Relaxed structures: Mn6InSb

In Mn6InSb, the spins of the Mn atoms were started parallel, alternating in sign from one plane of Mn to the next, or absent. Indices refer to the conventional cell of the ordered crystal (P-6m2). The atoms, the lattice and the sizes of the moments relaxed in each state.

Mn6InSb (P-6m2), spins alternating (0001) planes, relaxed in PBE (Quantum ESPRESSO):
{"group": "P-6m2", "cell": {"a": 5.44, "c": 4.363}, "sites": [["In", "1a", 0, 0, 0], ["Mn", "3j", 0.513, 0.026, 0], ["Mn", "3k", 0.3593, 0.1797, 0.5], ["Sb", "1d", "1/3", "2/3", 0.5]]}

Mn6InSb (P-6m2), no spin, relaxed in PBE (Quantum ESPRESSO):
{"group": "P-6m2", "cell": {"a": 5.459, "c": 4.149}, "sites": [["In", "1e", "2/3", "1/3", 0], ["Mn", "3j", 0.1455, 0.2909, 0], ["Mn", "3k", 0.295, 0.1475, 0.5], ["Sb", "1d", "1/3", "2/3", 0.5]]}
